Tetragonal ZrSiN2 from first principles

ZrSiN2 was built from ZrTiN2 (P4/mmm) by replacing Ti by Si.

Method
The geometry is from PBEsol (420 eV cutoff) under symmetry constraints. Values from the machine-learned potential PET-MAD-S 1.6 follow a separate relaxation.

Computing times, on virtual CPUs of a shared Intel Xeon (Granite Rapids) server
Method | k-points | One run
PBEsol | 14×14×10 | 30 s on 1 CPU
PET-MAD-S 1.6 | n/a | under 1 s on 1 CPU
One run is the wall time to compute the 4-atom cell from scratch, at fixed geometry with those k-points, plus any analysis of its bands, orbitals and charges, which differs between methods.

A machine-learned potential finds that this structure, once disturbed, distorts and gains at least 507 meV per atom. PBEsol: This metal's shear constants change too much with the k-mesh or smearing to give. The Fermi velocity is from interpolated bands, which at times puts it 10 to 20% too low. The density of states is a broadened average over interpolated bands, and can be 20% or more from the value at the Fermi level itself.

Properties
Property | PBEsol | PET-MAD-S 1.6
Formation energy (eV/atom) | −0.691 | −0.678
Volume per atom (Å³) | 11.12 | 11.26
Bulk modulus (GPa) | 205 | 199
Density of states at E_F (states/eV per atom) | 0.42 | n/a
Highest phonon at Γ (cm⁻¹) | 539 | 563
Mean Fermi velocity (10⁵ m/s) | 7.4 | n/a

It has no band gap in PBEsol, and the states at the Fermi level are mainly Zr d, Si s and N p.

Stability
At 0 K, PBEsol finds it unstable, with imaginary vibration at the zone centre (down to 364i cm⁻¹).

Structure
The crystal is tetragonal (P4/mmm). Its primitive cell in JSON:
{"lattice_angstrom": [[3.1443, 0.0, 0.0], [0.0, 3.1443, 0.0], [0.0, 0.0, 4.4998]], "species": ["N", "N", "Si", "Zr"], "fractional": [[0.0, 0.0, 0.5], [0.5, 0.5, 0.0], [0.5, 0.5, 0.5], [0.0, 0.0, 0.0]]}